Pb4ZnSe2Te3 (R3m)

This crystal was derived from Pb4CdSe2Te3 (R3m; itself made from PbTe by substitution) by replacing Cd by Zn.

The DFT code relaxed the cell in HSE06, with the DFT code's soft PAW datasets, plane waves to 420 eV, Gaussian smearing of 0.02 eV, and energies, forces and stresses corrected to twice the k-points along each axis by r2SCAN's change. A copy was also relaxed with r2SCAN and the machine-learned potential MACE-MPA-0.

Computing times, on virtual CPUs of a shared AMD EPYC server
Method | k-points | One run
HSE06 | 4×4×4 | 90 s on 4 CPUs
r2SCAN | 7×7×7 | 3.5 min on 1 CPU
HISS | 4×4×4 | 1.9 min on 4 CPUs
MACE-MPA-0 | n/a | under 1 s on 1 CPU
One run is the wall time to compute the 10-atom cell from scratch, at fixed geometry with those k-points, plus any analysis of its bands, orbitals and charges, which differs between methods. Semilocal runs correct the energies, forces and stresses of HSE06 and HISS for a coarse k-mesh, and a single run's time leaves them out.

A machine-learned potential finds that this structure, once disturbed, distorts and gains at least 57 meV per atom. Spin-orbit coupling is left out of the properties listed below, though the crystal holds Pb and Te. The HSE06 k-mesh is coarse, which can put its gap about 0.05 eV off.

Property | Method and value
Band gap (eV) | HSE06 gives 0.96, r2SCAN gives 0.78
Formation energy (eV/atom) | HSE06 gives −0.463, r2SCAN gives −0.496, MACE-MPA-0 gives −0.414
Volume per atom (Å³) | HSE06 gives 31.17, r2SCAN gives 31.36, MACE-MPA-0 gives 32.01
Harmonic-mean electron mass (m_e) | r2SCAN gives 0.216

In HSE06 the gap is indirect. PBEsol in a DFT program disagrees on the band gap, giving 0.24 eV. The tight-binding model GFN1-xTB disagrees on the volume per atom, giving 27.63 Å³.

At 0 K, HSE06 finds it unstable, with imaginary vibration at the zone centre (down to 28i cm⁻¹).

The crystal is trigonal (R3m). Its primitive cell in POSCAR format:
Pb4ZnSe2Te3
1.0
2.1956 3.8029 0
-2.1956 3.8029 0
0 -2.5353 18.667
Se Zn Te Pb
2 1 3 4
Direct
0.0069 0.0069 0.0207
0.7969 0.7969 0.3906
0.095 0.095 0.285
0.6041 0.6041 0.8123
0.1982 0.1982 0.5947
0.4103 0.4103 0.2309
0.3021 0.3021 0.9063
0.8961 0.8961 0.6883
0.4902 0.4902 0.4706
0.7002 0.7002 0.1006